Relaxed structures from a DFT study of La on Si's site in Si2ON2 (Cmc21)

They can include metastable forms and reference structures, such as a clean host or a free molecule. Learned potentials proposed many of the starting structures, and made any amorphous part.

A periodic cell (LaN64O32Si63, charge -2, atomic moments summing to 0.5 μB), relaxed in r2SCAN:
160
Lattice="-8.8846 0 9.712 8.8846 0 9.712 -8.8846 11.0019 0" pbc="T T T"
N -6.337 7.552 0.742
O -0.574 0.771 1.451
Si -10.322 10.386 2.317
Si -1.575 4.669 2.422
Si -6.005 7.455 2.422
Si -7.324 10.187 2.388
Si -2.987 1.938 2.492
O -4.437 7.079 2.699
O -8.86 9.798 2.843
N 1.988 0.718 3.15
N -2.511 3.457 3.198
N -6.948 6.217 3.183
N -6.348 8.957 3.184
N -2.179 0.663 3.29
Si 1.549 0.841 4.804
Si -5.999 3.606 4.824
Si -1.557 6.349 4.847
Si -11.729 9.122 4.798
Si -6.021 9.094 4.849
Si -1.626 0.835 4.863
Si -2.861 3.609 4.87
Si -7.319 6.337 4.857
O -0.031 1.144 5.03
O -4.433 3.97 5.09
O -8.888 6.646 5.124
O -4.449 9.409 5.149
N -6.311 2.082 5.535
N -2.467 2.123 5.643
N 2.44 2.085 5.616
N -6.944 4.819 5.616
N -1.926 4.847 5.611
N -6.399 7.579 5.607
N -2.506 7.569 5.599
N -6.954 10.341 5.598
N -10.86 10.346 5.652
Si -5.956 1.911 7.221
Si 2.811 1.933 7.28
Si -2.817 1.96 7.304
Si -7.313 4.648 7.292
Si -1.55 4.702 7.28
Si 1.584 4.708 7.284
Si -11.75 7.445 7.276
Si -6.042 7.419 7.276
Si -2.892 7.413 7.27
Si -10.484 10.185 7.303
Si -7.345 10.185 7.261
Si -1.615 10.185 7.317
O 4.383 1.635 7.502
O -4.385 1.691 7.531
O 0.016 4.404 7.518
O -4.47 7.081 7.511
O -8.909 9.855 7.53
O -8.897 4.296 7.552
N -6.881 0.666 7.767
N 1.898 0.687 8.041
N 2.448 3.436 8.043
N -10.831 6.189 8.042
N -6.972 6.173 8.034
N -1.956 6.189 8.04
N 1.967 6.198 8.037
N -6.452 8.923 8.019
N -2.54 8.909 8.02
N 6.795 0.646 8.06
N -1.945 0.692 8.069
N -6.388 3.406 8.073
N -2.392 3.437 8.063
N -11.39 8.938 8.062
La -7.919 1.417 9.642
Si -1.612 0.85 9.744
Si 1.534 0.841 9.715
Si -2.786 3.644 9.717
Si 2.803 3.61 9.713
Si 5.903 3.592 9.724
Si -5.811 3.679 9.726
Si -10.495 6.324 9.721
Si -7.341 6.312 9.71
Si -1.555 6.363 9.712
Si 1.574 6.369 9.705
Si -2.963 9.03 9.689
Si -14.968 9.135 9.718
Si -11.798 9.094 9.724
Si -6.104 9.068 9.691
Si 7.13 0.845 9.847
O -4.294 4.243 9.784
O 4.352 4.049 9.92
O 0.008 6.756 9.907
O -4.538 9.332 9.895
O -13.36 9.419 9.937
O -0.035 1.184 9.988
O -8.916 6.607 9.969
N -2.153 10.269 10.442
N -2.544 2.108 10.497
N 2.472 2.085 10.465
N 6.082 2.08 10.501
N -10.872 4.805 10.467
N -6.908 4.822 10.46
N -1.816 4.832 10.481
N 1.842 4.83 10.457
N -2.544 7.538 10.452
N -11.398 7.582 10.478
N -6.448 7.566 10.458
N -15.926 10.266 10.462
N -10.867 10.34 10.49
N -6.996 10.325 10.457
N -5.935 2.253 10.561
Si -7.279 4.669 12.141
Si 1.542 4.721 12.143
Si -6.008 7.431 12.116
Si -2.846 7.504 12.149
Si -7.342 10.174 12.14
Si -2.837 1.947 12.195
Si -5.877 1.958 12.186
Si 2.79 1.953 12.153
Si -1.562 4.722 12.171
Si -11.761 7.432 12.153
Si -10.463 10.182 12.155
O -8.872 4.341 12.326
O -4.434 7.132 12.366
O -8.903 9.787 12.373
O 4.331 1.662 12.519
O -0.008 4.383 12.484
O -4.352 1.578 12.64
N -1.86 0.711 12.905
N 1.856 0.702 12.877
N -6.363 3.46 12.941
N -2.496 3.477 12.914
N 2.469 3.484 12.874
N -10.8 6.197 12.884
N -6.935 6.192 12.885
N -1.953 6.22 12.908
N -6.376 8.942 12.853
N -11.41 8.952 12.905
N -2.437 8.995 12.864
Si -6 9.073 14.526
Si -1.545 0.84 14.599
Si 1.578 0.825 14.584
Si -6.022 3.589 14.599
Si -2.874 3.591 14.591
Si -7.295 6.343 14.559
Si -1.581 6.356 14.579
Si -11.764 9.096 14.585
O -8.87 6.677 14.806
O -4.435 9.415 14.777
O 0.016 1.197 14.879
O -4.446 3.898 14.867
N -7.012 10.251 15.227
N -2.494 2.08 15.336
N -6.937 4.843 15.33
N -1.953 4.839 15.342
N -6.352 7.565 15.3
N -2.488 7.608 15.323
N -10.814 10.322 15.325
Si -7.314 10.171 16.94
Si -2.915 1.913 17.004
Si -1.594 4.665 17.016
Si -6.002 7.444 16.987
O -4.431 7.1 17.227
O -8.909 9.908 17.263
N -6.404 8.93 17.727
N -2.546 3.435 17.767

A periodic cell (LaN32O16Si31, charge -3), relaxed in r2SCAN:
80
Lattice="8.8846 -5.5009 0 -8.8846 -5.5009 0 0 -5.5009 -9.712" pbc="T T T"
Si -2.66 -13.136 -9.699
Si -1.628 -10.252 -9.667
Si 1.562 -10.167 -9.707
Si 2.951 -7.375 -9.708
O -4.347 -12.639 -9.525
Si 7.228 -10.18 -9.498
O -0.034 -9.9 -9.444
N -6.957 -11.745 -9.01
N 1.972 -11.687 -8.973
N 2.538 -8.966 -8.968
N -2.062 -11.68 -8.866
N 5.907 -9.18 -8.892
N -2.583 -9.003 -8.936
N -5.926 -8.764 -8.9
N -2.043 -6.321 -8.857
Si 1.596 -6.298 -7.398
Si -1.558 -11.907 -7.275
Si 1.598 -11.853 -7.294
Si -5.855 -9.051 -7.287
Si 2.82 -9.065 -7.278
Si -1.557 -6.371 -7.262
Si 5.867 -9.163 -7.225
Si -2.814 -9.149 -7.229
O 0.031 -12.263 -7.076
O 0.027 -6.59 -6.971
O -4.351 -9.469 -6.793
O 4.327 -9.412 -6.752
N -6.91 -10.271 -6.606
N 1.86 -10.314 -6.551
N 2.488 -7.535 -6.556
N -2.471 -13.153 -6.503
N 2.565 -13.053 -6.527
N -1.852 -10.387 -6.495
N 6.837 -10.396 -6.487
N -2.405 -7.659 -6.471
Si -5.996 -7.458 -4.865
Si 2.913 -7.413 -4.913
Si -1.579 -4.738 -4.861
Si 1.591 -4.69 -4.927
Si -1.521 -10.23 -4.818
Si 1.607 -10.193 -4.846
Si -2.84 -7.505 -4.826
Si 6.066 -7.465 -4.834
O 0.006 -4.411 -4.681
O -4.416 -7.174 -4.603
O 4.492 -7.091 -4.623
O 0.039 -9.856 -4.545
N 1.945 -11.742 -4.169
N 2.576 -8.924 -4.184
N -1.882 -11.742 -4.064
N -6.408 -8.96 -4.121
N -2.481 -9.02 -4.084
N 6.441 -8.975 -4.081
N -1.95 -6.231 -4.094
N 1.988 -6.181 -4.131
Si 2.934 -9.084 -2.501
Si -7.228 -6.337 -2.453
Si 1.562 -6.344 -2.462
Si -2.897 -9.171 -2.408
Si -1.621 -6.426 -2.418
Si 7.375 -6.346 -2.363
Si -2.781 -3.62 -2.408
Si 2.863 -3.61 -2.441
O -0.013 -6.699 -2.292
O 4.409 -4.065 -2.265
O 0.073 -12.144 -2.181
O 4.513 -9.308 -2.213
N 2.022 -10.321 -1.936
N -2.674 -7.597 -1.78
N -6.323 -7.6 -1.703
N 2.462 -7.596 -1.685
N 1.888 -4.829 -1.687
N -1.975 -10.386 -1.606
N 6.56 -7.67 -1.636
N -1.942 -4.907 -1.645
La 0.886 -9.471 -0.111
O -0.984 -8.209 -0.102
O 4.542 -6.831 -0.119
Si 3.028 -7.338 -0.031
Si -2.852 -1.97 -0.006

A periodic cell (LaN32O16Si31, charge -3), relaxed in r2SCAN:
80
Lattice="8.8846 -5.5009 0 -8.8846 -5.5009 0 0 -5.5009 -9.712" pbc="T T T"
Si -3.083 -12.791 -9.643
Si -1.539 -10.137 -9.644
O -4.617 -12.312 -9.499
Si 6.958 -10.038 -9.444
O 0.058 -9.91 -9.434
N 1.628 -6.299 -9.059
N 2.697 -14.407 -8.993
N 2.011 -11.724 -9.017
N 2.583 -8.955 -9.021
N -2.017 -11.629 -8.89
N -2.435 -8.865 -8.89
N 5.895 -8.818 -8.858
N 6.721 -11.613 -8.794
O -0.579 -15.09 -8.673
Si -5.947 -9.107 -7.377
Si 1.474 -6.279 -7.409
Si 1.627 -11.864 -7.338
Si 2.809 -9.027 -7.323
Si -1.54 -11.792 -7.237
Si -2.821 -9.045 -7.211
Si -1.65 -6.235 -7.186
O 0.034 -12.166 -7.12
Si 5.876 -8.968 -7.148
O -4.375 -9.438 -6.973
O -0.083 -6.535 -6.925
O 4.332 -9.289 -6.794
N 2.572 -13.095 -6.593
N -6.895 -10.327 -6.592
N 1.912 -10.315 -6.623
N 2.423 -7.518 -6.593
N -1.853 -10.267 -6.456
N -2.463 -12.993 -6.443
N 6.761 -10.265 -6.417
N -2.491 -7.546 -6.427
Si 2.936 -7.412 -4.952
Si 1.66 -10.196 -4.915
Si -6.015 -7.482 -4.916
Si 1.602 -4.723 -4.927
Si -1.465 -10.108 -4.762
Si -2.863 -7.404 -4.762
Si 6.115 -7.292 -4.752
Si -1.584 -4.62 -4.81
O 0.018 -4.454 -4.7
O 0.116 -9.721 -4.593
O -4.45 -7.158 -4.562
O 4.5 -6.998 -4.642
N 1.88 -11.766 -4.313
N 2.699 -8.963 -4.255
N -6.345 -9.009 -4.158
N 1.952 -6.24 -4.14
N -1.819 -11.588 -3.992
N -2.384 -8.868 -3.978
N 6.518 -8.815 -4.039
N -2.008 -6.106 -4.016
O 0.153 -2.13 -2.883
Si 3.08 -9.199 -2.582
Si -7.443 -6.497 -2.598
Si 1.576 -6.415 -2.474
Si 2.883 -3.628 -2.464
Si 7.935 -6.45 -2.4
Si -1.608 -6.298 -2.358
Si -2.646 -3.429 -2.362
Si -2.828 -9.068 -2.304
O -4.414 -9.447 -2.22
O 4.646 -9.098 -2.185
O -0.026 -6.724 -2.195
N 2.366 -10.582 -2.08
N -6.408 -7.662 -1.728
N 2.41 -7.736 -1.732
N 1.979 -4.915 -1.713
N -2.59 -7.479 -1.586
N 6.739 -7.501 -1.568
N -1.876 -4.776 -1.607
N -1.87 -10.154 -1.433
La 0.819 -9.705 -0.659
Si 2.962 -7.479 -0.067
O 4.51 -7.017 -0.081
Si 2.72 -1.836 -0.065
Si 1.646 -4.704 -0.031
Si -2.797 -1.865 -0.009

A periodic cell (LaN32O16Si31, charge +3), relaxed in HSE06:
80
Lattice="8.8846 -5.5009 0 -8.8846 -5.5009 0 0 -5.5009 -9.712" pbc="T T T"
Si -2.85 -12.927 -9.675
Si -1.602 -10.185 -9.682
Si -2.859 -7.475 -9.702
O 4.416 -12.607 -9.635
O -4.411 -12.498 -9.627
Si 7.13 -10.204 -9.565
Si 1.524 -10.051 -9.628
O -0.033 -9.76 -9.522
O -0.212 -15.312 -9.414
N 1.964 -11.591 -8.95
N -1.899 -11.707 -8.931
N 6.775 -11.708 -8.874
N -2.55 -8.969 -8.921
N 6.19 -8.94 -8.901
N 2.455 -8.786 -8.915
N -6.037 -10.261 -8.835
N -6.545 -11.387 -8.727
Si -1.516 -11.865 -7.255
Si 1.617 -11.881 -7.28
Si -1.632 -6.354 -7.251
Si -5.983 -9.299 -7.196
Si -2.841 -9.135 -7.233
Si 2.851 -9.051 -7.239
Si 5.967 -9.072 -7.211
O -0.034 -6.713 -7.203
O 0.055 -12.226 -7.07
Si 1.504 -6.319 -7.14
O -4.407 -9.541 -6.968
O 4.399 -9.378 -6.935
N -6.333 -7.69 -6.643
N -2.479 -13.068 -6.496
N -1.845 -10.337 -6.501
N 1.933 -10.341 -6.546
N 6.921 -10.336 -6.499
N -2.494 -7.622 -6.484
N 2.473 -7.549 -6.488
N 1.825 -4.83 -6.411
Si 1.642 -10.207 -4.857
Si -6.012 -7.51 -4.919
Si -1.507 -10.19 -4.827
Si -2.874 -7.464 -4.829
Si 2.928 -7.416 -4.842
Si 6.034 -7.397 -4.833
Si -1.617 -4.678 -4.831
Si 1.493 -4.675 -4.773
O -4.455 -7.221 -4.599
O 4.47 -7.023 -4.582
O 0.071 -9.827 -4.468
O -0.057 -4.402 -4.461
N 1.934 -11.777 -4.207
N -1.905 -11.683 -4.067
N -6.425 -8.97 -4.059
N 2.606 -8.948 -4.135
N 6.39 -8.913 -4.088
N -2.005 -6.188 -4.075
N 1.936 -6.197 -4.103
N -2.426 -8.949 -4.044
Si 3.053 -9.148 -2.476
Si -7.236 -6.309 -2.501
Si 1.563 -6.328 -2.491
Si -2.902 -9.091 -2.41
Si -1.628 -6.305 -2.425
Si 7.324 -6.317 -2.399
Si -2.759 -3.552 -2.415
Si 2.872 -3.581 -2.411
O 0.042 -11.83 -2.173
O -0.005 -6.629 -2.195
O -4.457 -9.33 -2.143
O 4.575 -9.272 -2.088
N 2.131 -10.361 -1.857
La 0.202 -9.095 -1.712
N 2.43 -7.616 -1.723
N -2.044 -10.343 -1.6
N -6.513 -7.626 -1.648
N -2.364 -7.639 -1.621
N 6.542 -7.597 -1.617
N -1.931 -4.836 -1.645
N 2.174 -4.985 -1.521
Si 2.994 -6.68 -0.426
Si 2.93 -1.857 -0.058

A periodic cell (LaN32O16Si31, charge +2, net moment 3 μB), relaxed in HSE06:
80
Lattice="8.8846 -5.5009 0 -8.8846 -5.5009 0 0 -5.5009 -9.712" pbc="T T T"
Si -2.904 -12.954 -9.658
Si -1.535 -10.252 -9.668
Si -2.821 -7.556 -9.691
O 4.515 -12.613 -9.599
O -4.441 -12.462 -9.54
Si 7.045 -10.293 -9.501
O 0.028 -9.868 -9.459
O -0.357 -15.432 -9.006
N -6.879 -11.66 -9.006
N 1.946 -11.69 -8.997
N 2.556 -8.937 -8.985
N 2.401 -14.257 -8.949
N -1.869 -11.787 -8.927
N -2.49 -9.044 -8.922
N 6.096 -8.992 -8.904
N -2.085 -6.311 -8.845
Si 1.59 -11.817 -7.289
Si -6.014 -9.06 -7.296
Si 2.843 -9.041 -7.282
Si 1.538 -6.267 -7.32
Si -1.54 -11.897 -7.234
Si -2.86 -9.155 -7.245
Si 5.931 -9.113 -7.19
Si -1.598 -6.392 -7.221
O -4.456 -9.455 -7.117
O -0.004 -6.674 -7.088
O 0.04 -12.206 -7.043
O 4.37 -9.387 -6.877
N 2.558 -13.036 -6.556
N -6.959 -10.277 -6.563
N 1.888 -10.285 -6.565
N 2.492 -7.509 -6.573
N -2.461 -13.124 -6.475
N -1.938 -10.391 -6.477
N 6.862 -10.388 -6.484
N -2.464 -7.669 -6.462
Si 1.585 -10.166 -4.879
Si -5.972 -7.419 -4.881
Si 2.918 -7.379 -4.922
Si 1.575 -4.644 -4.893
Si -1.542 -10.208 -4.812
Si -2.847 -7.478 -4.809
Si 6.055 -7.44 -4.807
Si -1.569 -4.706 -4.845
O -4.41 -7.133 -4.566
O 4.48 -7.095 -4.601
O 0.004 -4.385 -4.616
O 0.026 -9.836 -4.536
N 1.956 -11.691 -4.156
N 2.55 -8.908 -4.163
N 6.431 -8.956 -4.068
N -6.375 -8.921 -4.127
N -1.926 -6.22 -4.068
N 1.998 -6.148 -4.145
N -1.909 -11.704 -4.03
N -2.457 -8.974 -4.031
Si 3.049 -9.038 -2.537
Si -7.261 -6.353 -2.479
Si 1.655 -6.259 -2.499
Si 2.904 -3.565 -2.466
Si -2.851 -9.132 -2.378
Si 7.368 -6.351 -2.365
Si -1.556 -6.348 -2.419
Si -2.753 -3.606 -2.402
O 0.069 -6.667 -2.204
O 0.067 -12.074 -2.142
O -4.423 -9.395 -2.148
O 4.548 -9.368 -2.134
N 2.015 -10.267 -1.912
N -6.353 -7.566 -1.705
N 2.524 -7.559 -1.72
N 1.974 -4.795 -1.694
N -1.919 -10.347 -1.554
N -2.337 -7.66 -1.587
N 6.53 -7.637 -1.62
N -1.903 -4.882 -1.631
La 0.334 -8.79 -0.914
Si 2.969 -7.332 -0.044
Si 1.594 -4.648 -0.019
Si 2.912 -1.93 -0.042

A periodic cell (LaN32O16Si31, charge +1, net moment 2 μB), relaxed in HSE06:
80
Lattice="8.8846 -5.5009 0 -8.8846 -5.5009 0 0 -5.5009 -9.712" pbc="T T T"
Si -2.968 -12.923 -9.689
O 4.546 -12.681 -9.701
Si -1.508 -10.258 -9.688
O -4.509 -12.425 -9.6
Si 7.008 -10.201 -9.513
O 0.063 -9.949 -9.441
O -0.417 -15.231 -9.066
N 2.448 -14.349 -9.005
N 2.02 -11.738 -9.023
N 2.566 -8.978 -9.016
N 1.759 -6.376 -9.041
N -1.938 -11.759 -8.943
N 6.811 -11.75 -8.867
N -2.42 -9.011 -8.943
N 5.992 -8.961 -8.918
Si -1.532 -11.892 -7.274
Si 1.611 -11.869 -7.334
Si -5.984 -9.116 -7.346
Si -2.828 -9.15 -7.276
Si 2.844 -9.083 -7.308
Si 1.523 -6.344 -7.34
O -4.417 -9.484 -7.159
Si 5.913 -9.092 -7.204
Si -1.606 -6.37 -7.238
O 0.045 -12.223 -7.114
O -0.031 -6.671 -7.01
O 4.368 -9.403 -6.856
N 2.558 -13.102 -6.596
N -6.915 -10.348 -6.618
N 1.905 -10.34 -6.601
N 2.487 -7.566 -6.585
N -2.455 -13.105 -6.5
N -1.892 -10.377 -6.5
N 6.858 -10.365 -6.508
N -2.481 -7.654 -6.493
Si 1.64 -10.205 -4.904
Si -5.983 -7.478 -4.919
Si 2.956 -7.444 -4.946
Si -1.54 -4.711 -4.878
Si 1.611 -4.723 -4.944
Si -1.495 -10.188 -4.836
Si -2.846 -7.474 -4.835
Si 6.097 -7.422 -4.826
O 0.043 -4.445 -4.679
O 0.078 -9.821 -4.554
O -4.419 -7.173 -4.6
O 4.517 -7.095 -4.633
N 1.956 -11.751 -4.205
N -6.36 -8.992 -4.18
N 2.649 -8.972 -4.214
N 2.007 -6.221 -4.177
N -2.428 -8.964 -4.052
N 6.537 -8.922 -4.097
N -1.933 -6.212 -4.089
N -1.863 -11.685 -4.047
Si 3.138 -9.124 -2.57
Si 1.646 -6.357 -2.527
Si -7.133 -6.287 -2.493
Si 2.862 -3.624 -2.507
Si -2.889 -9.113 -2.407
Si -1.541 -6.385 -2.435
Si 7.419 -6.285 -2.377
Si -2.622 -3.575 -2.43
O -4.454 -9.427 -2.213
O 4.685 -9.231 -2.199
O 0.063 -6.807 -2.24
O 0.139 -11.711 -2.141
N 2.324 -10.368 -1.852
N 2.533 -7.635 -1.771
N -6.424 -7.652 -1.746
N -1.816 -4.884 -1.664
N 1.952 -4.873 -1.733
N -1.981 -10.324 -1.563
N -2.428 -7.631 -1.623
N 6.712 -7.63 -1.62
La 0.477 -9.157 -1.2
Si 2.983 -7.414 -0.105
Si 2.855 -1.949 -0.085
Si 1.625 -4.718 -0.047
Si -2.761 -2.026 -0.012

A periodic cell (LaN32O16Si31, net moment 1 μB), relaxed in HSE06:
80
Lattice="8.8846 -5.5009 0 -8.8846 -5.5009 0 0 -5.5009 -9.712" pbc="T T T"
Si -2.935 -12.946 -9.666
Si -1.549 -10.245 -9.67
Si -2.842 -7.54 -9.688
O 4.525 -12.519 -9.598
O -4.461 -12.427 -9.544
Si 7.039 -10.278 -9.485
O 0.017 -9.873 -9.463
N 2.517 -14.317 -8.996
N 1.972 -11.657 -9.012
N 2.532 -8.896 -8.995
N 1.774 -6.345 -9.005
O -0.425 -15.386 -8.871
N -1.895 -11.779 -8.928
N -2.514 -9.04 -8.92
N 6.04 -8.993 -8.914
N -2.049 -6.32 -8.844
Si -6.016 -9.042 -7.389
Si 1.614 -11.819 -7.315
Si 2.822 -9.02 -7.288
Si 1.521 -6.273 -7.311
Si -1.532 -11.892 -7.244
Si -2.88 -9.155 -7.233
Si 5.916 -9.107 -7.195
Si -1.594 -6.385 -7.207
O 0.047 -12.199 -7.075
O -4.455 -9.439 -7.035
O -0.02 -6.651 -6.951
O 4.356 -9.365 -6.882
N 2.571 -13.03 -6.566
N -6.947 -10.273 -6.594
N 1.887 -10.279 -6.581
N 2.486 -7.503 -6.56
N -2.447 -13.124 -6.479
N -1.934 -10.391 -6.48
N 6.822 -10.389 -6.47
N -2.463 -7.668 -6.456
Si 1.617 -10.163 -4.879
Si -5.976 -7.424 -4.9
Si 2.926 -7.39 -4.917
Si 1.597 -4.652 -4.921
Si -1.523 -10.206 -4.815
Si -2.84 -7.481 -4.801
Si 6.065 -7.432 -4.809
Si -1.564 -4.708 -4.843
O 0.041 -9.837 -4.579
O -4.404 -7.146 -4.565
O 4.496 -7.066 -4.627
O 0.014 -4.389 -4.649
N 1.967 -11.699 -4.185
N 2.598 -8.908 -4.197
N -6.364 -8.931 -4.143
N 6.446 -8.948 -4.067
N -1.913 -6.223 -4.058
N 2 -6.151 -4.143
N -1.902 -11.698 -4.027
N -2.438 -8.976 -4.023
Si 2.981 -9.091 -2.524
Si -7.244 -6.271 -2.485
Si 1.67 -6.277 -2.482
Si 2.9 -3.545 -2.475
Si -2.837 -9.141 -2.367
Si -1.533 -6.37 -2.403
Si 7.39 -6.365 -2.357
Si -2.78 -3.615 -2.405
O 0.076 -12.138 -2.187
O -4.418 -9.41 -2.172
O 4.531 -9.384 -2.185
O 0.08 -6.706 -2.176
N 1.955 -10.245 -1.913
N -6.321 -7.535 -1.74
N 2.558 -7.549 -1.723
N 1.957 -4.776 -1.708
N -2.371 -7.655 -1.588
N 6.52 -7.645 -1.619
N -1.906 -4.888 -1.635
N -1.9 -10.358 -1.537
La 0.531 -8.858 -0.753
Si 2.881 -1.879 -0.065
Si 2.98 -7.395 -0.006
Si 1.599 -4.643 -0.026

A periodic cell (LaN32O16Si31, charge -1), relaxed in HSE06:
80
Lattice="8.8846 -5.5009 0 -8.8846 -5.5009 0 0 -5.5009 -9.712" pbc="T T T"
Si -3.1 -12.854 -9.671
Si -1.562 -10.205 -9.658
Si -2.791 -7.433 -9.705
O -4.633 -12.381 -9.565
Si 6.937 -10.083 -9.466
O 0.026 -9.964 -9.43
N 2.011 -11.744 -9.002
N 2.543 -8.991 -9.01
N -6.092 -8.883 -8.962
N 1.652 -6.312 -9.042
N -2.039 -11.697 -8.914
N -2.468 -8.932 -8.908
N 5.839 -8.899 -8.905
O -0.624 -15.043 -8.759
N 6.804 -11.668 -8.84
Si 1.488 -6.319 -7.39
Si -1.55 -11.851 -7.267
Si 1.607 -11.898 -7.332
Si -5.918 -9.124 -7.339
Si 2.796 -9.076 -7.314
Si -2.826 -9.096 -7.22
Si 5.854 -9.029 -7.18
Si -1.626 -6.285 -7.204
O 0.02 -12.219 -7.128
O -4.367 -9.473 -6.917
O -0.067 -6.559 -6.912
O 4.32 -9.348 -6.803
N 2.554 -13.117 -6.573
N -6.896 -10.351 -6.598
N 1.891 -10.358 -6.599
N 2.42 -7.564 -6.592
N -2.487 -13.045 -6.474
N -1.851 -10.323 -6.483
N 6.773 -10.308 -6.456
N -2.49 -7.585 -6.461
Si 2.905 -7.445 -4.953
Si 1.634 -10.225 -4.907
Si -6.005 -7.525 -4.916
Si 1.595 -4.755 -4.935
Si -1.49 -10.137 -4.808
Si -2.868 -7.425 -4.801
Si 6.067 -7.36 -4.797
Si -1.57 -4.662 -4.846
O 0.023 -4.436 -4.68
O 0.085 -9.814 -4.562
O -4.451 -7.181 -4.563
O 4.474 -7.063 -4.645
N 1.883 -11.812 -4.262
N -6.37 -9.032 -4.151
N 2.652 -8.988 -4.235
N 6.551 -8.846 -4.062
N 1.944 -6.261 -4.138
N -1.898 -11.619 -4.001
N -2.41 -8.905 -4.02
N -1.994 -6.145 -4.046
Si 3.111 -9.127 -2.578
Si -7.113 -6.362 -2.557
Si 1.561 -6.439 -2.471
Si 2.851 -3.681 -2.47
Si -2.883 -9.064 -2.369
Si -1.598 -6.349 -2.387
Si -2.631 -3.489 -2.397
Si 7.442 -6.208 -2.331
O -4.444 -9.467 -2.226
O 4.671 -9.031 -2.22
O -0.028 -6.779 -2.2
O 0.17 -11.709 -2.141
N 2.533 -10.534 -1.981
N -6.487 -7.718 -1.728
N 2.424 -7.73 -1.704
N 1.94 -4.935 -1.708
N 6.755 -7.568 -1.575
N -2.576 -7.543 -1.609
N -1.882 -4.828 -1.63
N -1.939 -10.245 -1.507
La 0.994 -9.711 -0.475
Si 3.006 -7.449 -0.052
O 4.548 -6.976 -0.097
Si 1.611 -4.74 -0.022
Si 2.7 -1.896 -0.037

A periodic cell (LaN32O16Si31, charge -2, net moment 1 μB), relaxed in HSE06:
80
Lattice="8.8846 -5.5009 0 -8.8846 -5.5009 0 0 -5.5009 -9.712" pbc="T T T"
Si -1.608 -10.219 -9.703
O -4.532 -12.492 -9.561
Si 7.165 -10.16 -9.574
O -0.026 -9.906 -9.463
N 6.904 -11.776 -8.989
N -1.982 -11.738 -8.961
N 1.979 -11.678 -8.99
N -2.557 -8.977 -8.972
N 2.494 -8.937 -8.997
N 1.809 -6.233 -8.984
N 6.083 -8.955 -8.93
N -5.936 -8.756 -8.891
O 8.32 -10.149 -8.23
Si -1.387 -6.108 -7.382
Si -1.55 -11.86 -7.298
Si 1.607 -11.839 -7.308
Si -5.823 -9.029 -7.268
Si -2.762 -9.024 -7.251
Si 2.807 -9.039 -7.309
Si 1.578 -6.28 -7.339
Si 5.905 -9.084 -7.228
O 0.03 -12.233 -7.134
O 4.342 -9.369 -6.929
O -4.298 -9.378 -6.818
O 0.064 -6.643 -6.832
N -6.833 -10.276 -6.576
N -1.838 -10.326 -6.552
N 1.878 -10.298 -6.575
N -2.35 -7.524 -6.56
N 2.518 -7.52 -6.568
N -2.49 -13.072 -6.521
N 2.561 -13.037 -6.537
N 6.7 -10.37 -6.425
Si -1.522 -10.171 -4.863
Si 1.603 -10.171 -4.877
Si -5.974 -7.431 -4.883
Si -2.809 -7.42 -4.92
Si 2.908 -7.398 -4.916
Si -1.596 -4.704 -4.861
Si 1.587 -4.672 -4.925
Si 6.05 -7.417 -4.848
O -0.001 -4.387 -4.723
O 0.041 -9.835 -4.575
O -4.397 -7.132 -4.633
O 4.478 -7.072 -4.618
N 1.936 -11.723 -4.203
N 2.572 -8.914 -4.194
N -1.909 -11.679 -4.111
N -6.414 -8.929 -4.131
N -2.458 -8.934 -4.117
N 6.45 -8.919 -4.096
N -1.936 -6.197 -4.067
N 1.972 -6.175 -4.123
Si -2.899 -9.113 -2.452
Si 2.943 -9.091 -2.52
Si 1.577 -6.353 -2.455
Si -7.284 -6.317 -2.513
Si 2.828 -3.577 -2.459
Si -1.58 -6.386 -2.412
Si 7.316 -6.311 -2.419
Si -2.794 -3.597 -2.443
O -4.485 -9.387 -2.258
O 0.017 -12.057 -2.213
O 4.514 -9.342 -2.234
O 0.006 -6.724 -2.182
N 2.041 -10.338 -1.949
N -2.092 -10.381 -1.655
N -6.448 -7.592 -1.714
N -2.514 -7.616 -1.658
N 2.474 -7.613 -1.675
N 6.52 -7.641 -1.686
N -1.939 -4.874 -1.667
N 1.916 -4.836 -1.698
La 0.979 -9.565 -0.077
O 4.547 -6.822 -0.063
Si -2.846 -1.957 -0.051
Si -2.99 -7.443 -0.001
Si 3.036 -7.335 -0.027
Si 1.561 -4.672 -0.016
Si 2.765 -1.861 -0.024
